Computed properties of Ga3ScO6 (R32)

This crystal was built from Ga3AlO6 (R3; itself made from Ga2O3 by substitution) by replacing Al by Sc, then rearranging the Sc and Ga atoms into a pattern of space group R32.

PBEsol: plane-wave DFT (VASP), gave the structure
MACE-MPA-0+D3(BJ): machine-learned potential, relaxed for itself

Computing times, on virtual CPUs of a shared server
Method | k-points | One run
PBEsol (VASP) | 5×5×5 | 3.9 min on 2 CPUs
MACE-MPA-0+D3(BJ) | n/a | 1.2 s on 1 CPU
One run is the wall time to compute the 20-atom cell from scratch, at fixed geometry with those k-points, plus any analysis of its bands, orbitals and charges, which differs between methods.

Property | PBEsol | MACE-MPA-0+D3(BJ)
Band gap (eV) | 3.36 | n/a
Formation energy (eV/atom) | −2.350 | −2.475
Volume per atom (Å³) | 10.21 | 10.30
Bulk modulus (GPa) | n/a | 193
Harmonic-mean electron mass (m_e) | 0.310 | n/a

In PBEsol the gap is indirect; the valence edge is mainly O p; the conduction edge is mainly Ga s and O s. The tight-binding model GFN1-xTB disagrees on the bulk modulus, giving 132 GPa.

At 0 K, MACE-MPA-0+D3(BJ) finds no imaginary vibration in a supercell of 80 atoms. In PBEsol another ordering, of space group R-3, lies 4 meV/atom lower.

data_Ga3ScO6
_symmetry_space_group_name_H-M 'R32'
_symmetry_Int_Tables_number 155
_cell_length_a 5.08
_cell_length_b 5.08
_cell_length_c 27.395
_cell_angle_alpha 90
_cell_angle_beta 90
_cell_angle_gamma 120
loop_
_atom_site_label
_atom_site_fract_x
_atom_site_fract_y
_atom_site_fract_z
O1 0 0.3051 0.5
O2 0 0.3121 0
O3 0.6499 0.0293 0.0847
Sc1 0 0 0.055
Ga1 0 0 0.4486
Ga2 0 0 0.3029
Ga3 0 0 0.1975

Sc has 6 O at 2.03 to 2.19 Å; Ga has 6 O at 1.93 to 2.12 Å.